Relaxed structures: Hf3Ni2Si3

In Hf3Ni2Si3, every Ni atom was replaced by Co, Pd or Pt. Each began in the structure of Hf3Ni2Si3, and the atoms and the lattice relaxed within its symmetry.

Hf3Co2Si3 (Cmcm), relaxed in PBE (VASP):
{"group": "Cmcm", "cell": {"a": 3.824, "b": 9.943, "c": 12.786}, "sites": [["Co", "8f", 0, 0.2794, 0.0814], ["Hf", "4c", 0, 0.1354, 0.75], ["Hf", "8f", 0, 0.4248, 0.6167], ["Si", "4c", 0, 0.1647, 0.25], ["Si", "8f", 0, 0.1099, 0.542]]}

Hf3Pd2Si3 (Cmcm), held on the lattice of Hf3Ni2Si3, relaxed in PBE (VASP):
{"group": "Cmcm", "cell": {"a": 3.845, "b": 9.86, "c": 12.923}, "sites": [["Hf", "4c", 0, 0.1379, 0.75], ["Hf", "8f", 0, 0.4327, 0.6217], ["Pd", "8f", 0, 0.2774, 0.0877], ["Si", "4c", 0, 0.1486, 0.25], ["Si", "8f", 0, 0.0999, 0.5429]]}
